Relaxed structures: Ta3WO8

In Ta3WO8 at 20 GPa, every W atom was replaced by Ti, V or Mo. Each began in the structure of Ta3WO8, and the atoms and the lattice relaxed at 20 GPa within its symmetry.

Ta3TiO8 (Immm), at 20 GPa, relaxed in PBEsol (VASP):
{"group": "Immm", "cell": {"a": 5.727, "b": 6.641, "c": 6.725}, "sites": [["O", "4i", 0, 0, 0.2132], ["O", "4j", 0, 0.5, 0.2909], ["O", "8n", 0.2459, 0.2051, 0.5], ["Ta", "2d", 0, 0.5, 0], ["Ta", "4e", 0.2436, 0, 0], ["Ti", "2c", 0, 0, 0.5]]}

Ta3VO8 (Immm), at 20 GPa, spin-polarized, relaxed in PBEsol (VASP):
{"group": "Immm", "cell": {"a": 5.745, "b": 6.606, "c": 6.683}, "sites": [["O", "4i", 0, 0, 0.2134], ["O", "4j", 0, 0.5, 0.2921], ["O", "8n", 0.2483, 0.2039, 0.5], ["Ta", "2d", 0, 0.5, 0], ["Ta", "4e", 0.2415, 0, 0], ["V", "2c", 0, 0, 0.5]]}

Ta3MoO8 (Immm), at 20 GPa, spin-polarized, relaxed in PBEsol (VASP):
{"group": "Immm", "cell": {"a": 5.563, "b": 6.822, "c": 6.839}, "sites": [["Mo", "2d", 0, 0.5, 0], ["O", "4g", 0, 0.2138, 0], ["O", "4h", 0, 0.2868, 0.5], ["O", "8m", 0.2492, 0, 0.2859], ["Ta", "2c", 0, 0, 0.5], ["Ta", "4e", 0.2471, 0, 0]]}
